Monoclinic Mo2CoNiSi8 from first principles

This crystal was modelled from Ru2CoNiSi8 (P2/m; itself made from NiSi2 by substitution) by replacing Ru by Mo.

VASP relaxed the cell in PBE, with PBE PAW potentials (Si, Co, Ni, Mo_sv), a 450 eV cutoff, Gaussian smearing of 0.1 eV. A copy was also relaxed with the machine-learned potential PET-OMat-S.

Computing times, on virtual CPUs of a shared server
Method | k-points | One run
PBE (VASP) | 5×8×5 | 97 s on 4 CPUs
PET-OMat-S | n/a | under 1 s on 1 CPU
One run is the wall time to compute the 12-atom cell from scratch, at fixed geometry with those k-points, plus any analysis of its bands, orbitals and charges, which differs between methods.

A machine-learned potential finds that this structure, once disturbed, distorts and gains at least 39 meV per atom. The density of states is a broadened average over interpolated bands, and can be 20% or more from the value at the Fermi level itself. The properties listed below are for a state with no moment on Co or Ni.

Method | Formation energy (eV/atom) | Volume per atom (Å³) | Bulk modulus (GPa) | Density of states within 0.4 eV of E_F (states/eV per atom)
PBE | −0.204 | 14.44 | n/a | 0.35
PET-OMat-S | −0.207 | 14.42 | 156 | n/a

It has no band gap in PBE.

At 0 K, PET-OMat-S finds it unstable, with imaginary vibration at the zone centre (down to 68i cm⁻¹).

The crystal is monoclinic (P2/m). Its primitive cell in JSON:
{"lattice_angstrom": [[6.3768, 0.0, -0.0003], [0.0, 3.6882, 0.0], [-2.1268, 0.0, 7.3661]], "species": ["Si", "Si", "Si", "Si", "Si", "Si", "Si", "Si", "Co", "Ni", "Mo", "Mo"], "fractional": [[0.1271, 0.5, 0.8706], [0.3987, 0.5, 0.6912], [0.1045, 0.0, 0.3097], [0.3801, 0.0, 0.1277], [0.6199, 0.0, 0.8723], [0.8955, 0.0, 0.6903], [0.6013, 0.5, 0.3088], [0.8729, 0.5, 0.1294], [0.5, 0.5, 0.0], [0.0, 0.0, 0.0], [0.0, 0.5, 0.5], [0.5, 0.0, 0.5]]}